Relaxed structures: Ba5Bi2OSe

In Ba5Bi2OSe, every Ba atom was replaced by Ca, Sr or Pb. Each began in the structure of Ba5Bi2OSe, and the atoms and the lattice relaxed within its symmetry.

Ba5Bi2OSe (P4/mmm), relaxed in SG4 (VASP):
{"group": "P4/mmm", "cell": {"a": 5.142, "c": 12.463}, "sites": [["Ba", "1a", 0, 0, 0], ["Ba", "2e", 0, 0.5, 0.5], ["Ba", "2h", 0.5, 0.5, 0.2498], ["Bi", "2g", 0, 0, 0.2907], ["O", "1d", 0.5, 0.5, 0.5], ["Se", "1c", 0.5, 0.5, 0]]}

Ba5Bi2OSe (P4/mmm), relaxed in AM05 (SIESTA):
{"group": "P4/mmm", "cell": {"a": 5.181, "c": 12.548}, "sites": [["Ba", "1a", 0, 0, 0], ["Ba", "2e", 0, 0.5, 0.5], ["Ba", "2h", 0.5, 0.5, 0.2503], ["Bi", "2g", 0, 0, 0.2907], ["O", "1d", 0.5, 0.5, 0.5], ["Se", "1c", 0.5, 0.5, 0]]}

Ca5Bi2OSe (P4/mmm), relaxed in PBEsol (VASP):
{"group": "P4/mmm", "cell": {"a": 4.608, "c": 11.113}, "sites": [["Bi", "2g", 0, 0, 0.2897], ["Ca", "1a", 0, 0, 0], ["Ca", "2e", 0, 0.5, 0.5], ["Ca", "2h", 0.5, 0.5, 0.2554], ["O", "1d", 0.5, 0.5, 0.5], ["Se", "1c", 0.5, 0.5, 0]]}

Ca5Bi2OSe (P4/mmm), relaxed in SG4 (VASP):
{"group": "P4/mmm", "cell": {"a": 4.611, "c": 11.138}, "sites": [["Bi", "2g", 0, 0, 0.2895], ["Ca", "1a", 0, 0, 0], ["Ca", "2e", 0, 0.5, 0.5], ["Ca", "2h", 0.5, 0.5, 0.2549], ["O", "1d", 0.5, 0.5, 0.5], ["Se", "1c", 0.5, 0.5, 0]]}

Ca5Bi2OSe (P4/mmm), relaxed in AM05 (SIESTA):
{"group": "P4/mmm", "cell": {"a": 4.629, "c": 11.137}, "sites": [["Bi", "2g", 0, 0, 0.2896], ["Ca", "1a", 0, 0, 0], ["Ca", "2e", 0, 0.5, 0.5], ["Ca", "2h", 0.5, 0.5, 0.2569], ["O", "1d", 0.5, 0.5, 0.5], ["Se", "1c", 0.5, 0.5, 0]]}

Sr5Bi2OSe (P4/mmm), relaxed in SG4 (VASP):
{"group": "P4/mmm", "cell": {"a": 4.89, "c": 11.805}, "sites": [["Bi", "2g", 0, 0, 0.2907], ["O", "1d", 0.5, 0.5, 0.5], ["Se", "1c", 0.5, 0.5, 0], ["Sr", "1a", 0, 0, 0], ["Sr", "2e", 0, 0.5, 0.5], ["Sr", "2h", 0.5, 0.5, 0.2522]]}

Sr5Bi2OSe (P4/mmm), relaxed in AM05 (SIESTA):
{"group": "P4/mmm", "cell": {"a": 4.907, "c": 11.827}, "sites": [["Bi", "2g", 0, 0, 0.2907], ["O", "1d", 0.5, 0.5, 0.5], ["Se", "1c", 0.5, 0.5, 0], ["Sr", "1a", 0, 0, 0], ["Sr", "2e", 0, 0.5, 0.5], ["Sr", "2h", 0.5, 0.5, 0.2536]]}

Pb5Bi2OSe (P4/mmm), unstable to distortion according to a learned potential, relaxed in PBEsol (VASP):
{"group": "P4/mmm", "cell": {"a": 4.807, "c": 11.328}, "sites": [["Bi", "2g", 0, 0, 0.2856], ["O", "1d", 0.5, 0.5, 0.5], ["Pb", "1a", 0, 0, 0], ["Pb", "2e", 0, 0.5, 0.5], ["Pb", "2h", 0.5, 0.5, 0.2581], ["Se", "1c", 0.5, 0.5, 0]]}

Pb5Bi2OSe (P4/mmm), unstable to distortion according to a learned potential, relaxed in SG4 (VASP):
{"group": "P4/mmm", "cell": {"a": 4.798, "c": 11.308}, "sites": [["Bi", "2g", 0, 0, 0.2858], ["O", "1d", 0.5, 0.5, 0.5], ["Pb", "1a", 0, 0, 0], ["Pb", "2e", 0, 0.5, 0.5], ["Pb", "2h", 0.5, 0.5, 0.2581], ["Se", "1c", 0.5, 0.5, 0]]}

Pb5Bi2OSe (P4/mmm), unstable to distortion according to a learned potential, relaxed in AM05 (SIESTA):
{"group": "P4/mmm", "cell": {"a": 4.857, "c": 11.448}, "sites": [["Bi", "2g", 0, 0, 0.2849], ["O", "1d", 0.5, 0.5, 0.5], ["Pb", "1a", 0, 0, 0], ["Pb", "2e", 0, 0.5, 0.5], ["Pb", "2h", 0.5, 0.5, 0.2589], ["Se", "1c", 0.5, 0.5, 0]]}

Pb5Bi2OSe (P4/mmm), held on the lattice of Ba5Bi2OSe, relaxed in r2SCAN (VASP):
{"group": "P4/mmm", "cell": {"a": 5.213, "c": 12.63}, "sites": [["Bi", "2g", 0, 0, 0.3006], ["O", "1d", 0.5, 0.5, 0.5], ["Pb", "1a", 0, 0, 0], ["Pb", "2e", 0, 0.5, 0.5], ["Pb", "2h", 0.5, 0.5, 0.2804], ["Se", "1c", 0.5, 0.5, 0]]}

Pb5Bi2OSe (P4/mmm), held on the lattice of Ba5Bi2OSe, relaxed in PBEsol (VASP):
{"group": "P4/mmm", "cell": {"a": 5.143, "c": 12.454}, "sites": [["Bi", "2g", 0, 0, 0.2996], ["O", "1d", 0.5, 0.5, 0.5], ["Pb", "1a", 0, 0, 0], ["Pb", "2e", 0, 0.5, 0.5], ["Pb", "2h", 0.5, 0.5, 0.2795], ["Se", "1c", 0.5, 0.5, 0]]}

Pb5Bi2OSe (P4/mmm), held on the lattice of Ba5Bi2OSe, relaxed in SG4 (VASP):
{"group": "P4/mmm", "cell": {"a": 5.142, "c": 12.465}, "sites": [["Bi", "2g", 0, 0, 0.3007], ["O", "1d", 0.5, 0.5, 0.5], ["Pb", "1a", 0, 0, 0], ["Pb", "2e", 0, 0.5, 0.5], ["Pb", "2h", 0.5, 0.5, 0.281], ["Se", "1c", 0.5, 0.5, 0]]}

Pb5Bi2OSe (P4/mmm), held on the lattice of Ba5Bi2OSe, relaxed in AM05 (SIESTA):
{"group": "P4/mmm", "cell": {"a": 5.181, "c": 12.551}, "sites": [["Bi", "2g", 0, 0, 0.2978], ["O", "1d", 0.5, 0.5, 0.5], ["Pb", "1a", 0, 0, 0], ["Pb", "2e", 0, 0.5, 0.5], ["Pb", "2h", 0.5, 0.5, 0.2784], ["Se", "1c", 0.5, 0.5, 0]]}
